Orthorhombic CoAg3 from first principles

CoAg3 was derived from CoCu3 (Pmmm; itself made from Cu by substitution) by replacing Cu by Ag.

Method
We optimised the atoms and lattice with plane-wave PBEsol in VASP, keeping the symmetry. We then ran r2SCAN (VASP) on the result. For comparison we relaxed it with the machine-learned potential MACE-MPA-0.

Computing times, on virtual CPUs of a shared server
Method | k-points | One run
PBEsol (VASP) | 16×11×8 | 3.3 min on 2 CPUs
r2SCAN (VASP) | 16×11×8 | 8.7 min on 12 CPUs
MACE-MPA-0 | n/a | under 1 s on 1 CPU
One run is the wall time to compute the 4-atom cell from scratch, at fixed geometry with those k-points, plus any analysis of its bands, orbitals and charges, which differs between methods.

A machine-learned potential finds that this structure, once disturbed, distorts and gains at least 8 meV per atom. The density of states is a broadened average over interpolated bands, and can be 20% or more from the value at the Fermi level itself. Bulk CoAg3 was computed with parallel spins. At its relaxed geometry under PBEsol, the lower of two antiparallel starts ends within 15 meV per magnetic atom, so the true order is left open.

Structure
The crystal is orthorhombic (Pmmm). Its primitive cell in extended XYZ format, in Å:
4
Lattice="-2.7459 0 0 0 -3.88 0 0 0 5.703" pbc="T T T"
Co 0 0 2.851
Ag 0 0 0
Ag -1.373 -1.94 4.2
Ag -1.373 -1.94 1.503

Stability
At 0 K, local-orbital PBE in the program SIESTA finds no imaginary vibration at the zone centre, though MACE-MPA-0 finds it unstable, with imaginary vibration in a supercell of 64 atoms (down to 108i cm⁻¹). In PBEsol it is unstable against its elements.

Properties
Property | Method and value
Formation energy (eV/atom) | PBEsol gives 0.314, MACE-MPA-0 gives 0.309
Spin moment per atom (μB) | PBEsol gives 0.41, r2SCAN gives 0.50
Volume per atom (Å³) | PBEsol gives 15.19, MACE-MPA-0 gives 16.32
Bulk modulus (GPa) | MACE-MPA-0 gives 99
Density of states at E_F (states/eV per atom) | PBEsol gives 1.02, r2SCAN gives 0.49
Highest phonon at Γ (cm⁻¹) | MACE-MPA-0 gives 171

It has no band gap in PBEsol, and the states at the Fermi level are mainly Co d.